Relaxed structures: Mg2Hg5Te7

One point defect at a time was put into Mg2Hg5Te7: Mg vacancy (site 2 of 2); Te vacancy (site 1 of 7). The perfect cell has 42 atoms. Its lattice was held, and the atoms relaxed.

Mg2Hg5Te7 (Cm), relaxed in r2SCAN (our DFT code):
{"group": "Cm", "cell": {"a": 8.024, "b": 4.632, "c": 26.511, "beta": 95.79}, "sites": [["Hg", "2a", 0.1433, 0, 0.4301], ["Hg", "2a", 0.2138, 0.5, 0.1415], ["Hg", "2a", 0.3579, 0.5, 0.5739], ["Hg", "2a", 0.4285, 0, 0.2858], ["Hg", "2a", 0.4991, 0.5, 0.9972], ["Mg", "2a", 0.0722, 0.5, 0.7165], ["Mg", "2a", 0.2854, 0, 0.8562], ["Te", "2a", 0.0367, 0.5, 0.6102], ["Te", "2a", 0.1074, 0, 0.3222], ["Te", "2a", 0.178, 0.5, 0.0338], ["Te", "2a", 0.2499, 0, 0.7497], ["Te", "2a", 0.3221, 0.5, 0.4663], ["Te", "2a", 0.3927, 0, 0.178], ["Te", "2a", 0.463, 0.5, 0.8888]]}

Mg2Hg5Te7 (Cm), relaxed in PBEsol (our DFT code):
{"group": "Cm", "cell": {"a": 7.961, "b": 4.596, "c": 26.288, "beta": 95.79}, "sites": [["Hg", "2a", 0.0007, 0, 0.0021], ["Hg", "2a", 0.0714, 0.5, 0.7142], ["Hg", "2a", 0.1423, 0, 0.4267], ["Hg", "2a", 0.2861, 0, 0.8581], ["Hg", "2a", 0.3567, 0.5, 0.5702], ["Mg", "2a", 0.2145, 0.5, 0.1435], ["Mg", "2a", 0.4281, 0, 0.2841], ["Te", "2a", 0.0367, 0, 0.1102], ["Te", "2a", 0.1072, 0.5, 0.8217], ["Te", "2a", 0.178, 0, 0.5343], ["Te", "2a", 0.2502, 0.5, 0.2504], ["Te", "2a", 0.3218, 0, 0.9656], ["Te", "2a", 0.3926, 0.5, 0.6779], ["Te", "2a", 0.4637, 0, 0.391]]}

Mg2Hg5Te7 (Cm), relaxed in LDA (CP2K):
{"group": "Cm", "cell": {"a": 7.922, "b": 4.574, "c": 26.173, "beta": 95.79}, "sites": [["Hg", "2a", 0.1428, 0, 0.4296], ["Hg", "2a", 0.2135, 0.5, 0.142], ["Hg", "2a", 0.3574, 0.5, 0.573], ["Hg", "2a", 0.428, 0, 0.2857], ["Hg", "2a", 0.4991, 0.5, 0.9984], ["Mg", "2a", 0.0733, 0.5, 0.7156], ["Mg", "2a", 0.2862, 0, 0.8567], ["Te", "2a", 0.0361, 0.5, 0.6087], ["Te", "2a", 0.1068, 0, 0.322], ["Te", "2a", 0.1779, 0.5, 0.0345], ["Te", "2a", 0.2511, 0, 0.7497], ["Te", "2a", 0.3215, 0.5, 0.4655], ["Te", "2a", 0.3923, 0, 0.1782], ["Te", "2a", 0.4639, 0.5, 0.8903]]}

A neutral Mg vacancy (site 2 of 2) in Mg2Hg5Te7 (Cm), 42-atom cell, relaxed in r2SCAN (our DFT code):
41
Lattice="-6.9486 4.0118 0 0 8.0236 0 -2.3162 -1.3373 -26.3759" pbc="T T T"
Te -6.953 4.01 -25.516
Te -2.32 4.009 -25.516
Te -4.637 8.021 -25.527
Hg -6.954 4.014 -22.69
Hg -2.317 4.006 -22.69
Hg -4.629 8.026 -22.702
Te -2.319 1.335 -21.667
Te -4.634 5.35 -21.682
Te -6.948 9.359 -21.682
Hg -2.317 1.337 -18.813
Hg -4.631 5.351 -18.837
Hg -6.946 9.361 -18.837
Te -4.637 2.679 -17.835
Te -6.944 6.689 -17.836
Te -2.315 6.68 -17.835
Hg -4.635 2.679 -14.959
Hg -6.938 6.693 -14.96
Hg -2.313 6.682 -14.959
Te -6.957 4.021 -13.997
Te -2.312 4 -13.997
Te -4.616 8.033 -13.994
Hg -2.308 3.878 -11.082
Hg -7.061 4.086 -11.082
Hg -4.512 8.093 -11.075
Te -4.625 5.351 -10.294
Te -6.944 9.366 -10.294
Te -2.309 1.341 -9.912
Mg -4.628 5.348 -7.399
Mg -6.947 9.365 -7.399
Te -4.551 2.629 -6.713
Te -7.023 6.643 -6.715
Te -2.315 6.78 -6.713
Mg -4.628 2.663 -3.955
Mg -6.971 6.674 -3.954
Mg -2.324 6.696 -3.955
Te -6.947 4.002 -2.996
Te -2.324 4.018 -2.996
Te -4.65 8.014 -2.999
Hg -6.948 4.009 -0.183
Hg -2.319 4.014 -0.183
Hg -4.64 8.019 -0.186

A neutral Mg vacancy (site 2 of 2) in Mg2Hg5Te7 (Cm), 42-atom cell, relaxed in PBEsol (our DFT code):
41
Lattice="-6.8944 3.9805 0 0 7.961 0 -2.2981 -1.3268 -26.154" pbc="T T T"
Te -6.894 3.982 -25.306
Te -2.297 3.98 -25.306
Te -4.594 7.962 -25.325
Hg -6.898 3.983 -22.492
Hg -2.298 3.977 -22.492
Hg -4.591 7.964 -22.511
Te -2.301 1.325 -21.474
Te -4.596 5.311 -21.49
Te -6.891 9.286 -21.49
Hg -4.596 5.309 -18.66
Hg -6.892 9.287 -18.66
Hg -2.299 1.326 -18.635
Te -4.603 2.658 -17.661
Te -6.89 6.637 -17.661
Te -2.298 6.626 -17.661
Hg -4.605 2.659 -14.807
Hg -6.885 6.639 -14.807
Hg -2.298 6.624 -14.807
Te -6.911 3.99 -13.841
Te -2.299 3.961 -13.841
Te -4.58 7.97 -13.841
Hg -2.298 3.832 -10.956
Hg -7.023 4.055 -10.956
Hg -4.469 8.034 -10.955
Te -4.597 5.307 -10.208
Te -6.895 9.288 -10.208
Te -2.299 1.326 -9.726
Mg -4.597 5.308 -7.321
Mg -6.894 9.287 -7.321
Te -4.441 2.564 -6.748
Te -7.052 6.543 -6.747
Te -2.298 6.814 -6.748
Mg -4.573 2.639 -3.982
Mg -6.92 6.619 -3.98
Mg -2.299 6.661 -3.982
Te -6.878 3.969 -3
Te -2.299 4.001 -3
Te -4.615 7.95 -3
Hg -6.886 3.978 -0.195
Hg -2.296 3.989 -0.195
Hg -4.6 7.959 -0.195

A neutral Mg vacancy (site 2 of 2) in Mg2Hg5Te7 (Cm), 42-atom cell, relaxed in LDA (CP2K):
41
Lattice="-6.8603 3.9608 0 0 7.9216 0 -2.2868 -1.3203 -26.039" pbc="T T T"
Te -6.862 3.962 -25.187
Te -2.286 3.959 -25.187
Te -4.574 7.921 -25.21
Hg -6.867 3.963 -22.385
Hg -2.288 3.955 -22.385
Hg -4.57 7.923 -22.407
Te -2.292 1.317 -21.375
Te -4.576 5.284 -21.394
Te -6.859 9.239 -21.394
Hg -4.576 5.282 -18.577
Hg -6.861 9.239 -18.577
Hg -2.291 1.318 -18.549
Te -4.583 2.644 -17.583
Te -6.858 6.603 -17.583
Te -2.289 6.591 -17.583
Hg -4.588 2.646 -14.746
Hg -6.852 6.606 -14.745
Hg -2.289 6.586 -14.746
Te -2.29 3.938 -13.784
Te -6.882 3.969 -13.784
Te -4.558 7.93 -13.785
Hg -2.29 3.806 -10.918
Hg -6.996 4.035 -10.918
Hg -4.445 7.996 -10.919
Te -4.577 5.279 -10.178
Te -6.864 9.24 -10.178
Te -2.291 1.318 -9.675
Mg -4.57 5.289 -7.301
Mg -6.852 9.241 -7.301
Te -4.379 2.537 -6.728
Te -7.049 6.492 -6.726
Te -2.279 6.821 -6.728
Mg -4.533 2.63 -3.969
Mg -6.888 6.585 -3.966
Mg -2.276 6.642 -3.969
Te -6.831 3.952 -2.972
Te -2.28 3.991 -2.972
Te -4.588 7.913 -2.979
Hg -6.854 3.956 -0.174
Hg -2.288 3.969 -0.174
Hg -4.58 7.918 -0.182

A neutral Te vacancy (site 1 of 7) in Mg2Hg5Te7 (Cm), 42-atom cell, relaxed in r2SCAN (our DFT code):
41
Lattice="-6.9486 4.0118 0 0 8.0236 0 -2.3162 -1.3373 -26.3759" pbc="T T T"
Hg -9.156 2.751 -25.741
Hg -6.828 6.743 -25.741
Te -4.521 0.313 -25.592
Te -6.622 3.952 -25.592
Te -2.392 3.968 -25.52
Hg -6.732 3.981 -22.766
Hg -4.551 8.227 -22.766
Hg -2.368 3.982 -22.683
Te -2.167 1.326 -21.717
Te -4.568 5.484 -21.717
Te -6.936 9.368 -21.722
Hg -2.274 1.341 -18.897
Hg -4.608 5.384 -18.897
Hg -6.917 9.379 -18.902
Te -4.597 2.695 -17.918
Te -6.924 6.709 -17.876
Te -2.285 6.697 -17.876
Hg -4.637 2.672 -15.099
Hg -6.965 6.686 -15.053
Hg -2.325 6.673 -15.053
Te -6.954 4.003 -14.07
Te -4.643 8.023 -14.07
Te -2.338 3.999 -14.047
Hg -6.989 3.992 -11.262
Hg -4.669 7.999 -11.262
Hg -2.383 3.973 -11.229
Te -7.002 9.33 -10.258
Te -2.36 1.295 -10.211
Te -4.691 5.333 -10.211
Mg -7.042 9.307 -7.49
Mg -2.392 1.23 -7.427
Mg -4.763 5.337 -7.427
Te -4.711 2.629 -6.573
Te -2.404 6.578 -6.46
Te -7.087 6.664 -6.46
Mg -5.255 10.339 -3.907
Mg -6.812 6.526 -3.688
Mg -2.387 6.885 -3.688
Te -7.031 3.974 -2.671
Te -4.706 7.971 -2.671
Hg -1.887 4.26 -1.747

A neutral Te vacancy (site 1 of 7) in Mg2Hg5Te7 (Cm), 42-atom cell, relaxed in PBEsol (our DFT code):
41
Lattice="-6.8944 3.9805 0 0 7.961 0 -2.2981 -1.3268 -26.154" pbc="T T T"
Hg -9.011 2.755 -25.756
Hg -6.716 6.741 -25.756
Te -4.415 0.365 -25.444
Te -6.488 3.955 -25.444
Te -2.317 3.97 -25.338
Hg -6.685 4.003 -22.613
Hg -4.472 8.131 -22.613
Hg -2.254 4.006 -22.52
Te -2.123 1.349 -21.572
Te -4.49 5.448 -21.572
Te -6.817 9.333 -21.575
Hg -2.227 1.339 -18.751
Hg -4.55 5.363 -18.751
Hg -6.844 9.317 -18.755
Te -4.538 2.688 -17.792
Te -6.849 6.67 -17.739
Te -2.244 6.655 -17.739
Hg -4.596 2.654 -14.974
Hg -6.909 6.636 -14.913
Hg -2.303 6.621 -14.913
Te -6.894 3.973 -13.957
Te -4.603 7.965 -13.957
Te -2.321 3.967 -13.928
Hg -2.38 3.933 -11.109
Hg -6.941 3.961 -11.15
Hg -4.636 7.93 -11.15
Te -6.959 9.25 -10.189
Te -2.347 1.274 -10.116
Te -4.666 5.291 -10.116
Mg -7.05 9.198 -7.414
Mg -2.382 1.181 -7.313
Mg -4.765 5.308 -7.313
Te -4.712 2.587 -6.551
Te -2.415 6.489 -6.304
Te -7.079 6.606 -6.304
Mg -5.23 10.249 -3.888
Mg -2.399 6.547 -3.483
Mg -7.02 6.59 -3.483
Te -7.029 3.93 -2.647
Te -4.707 7.869 -2.647
Hg -1.959 4.177 -1.497
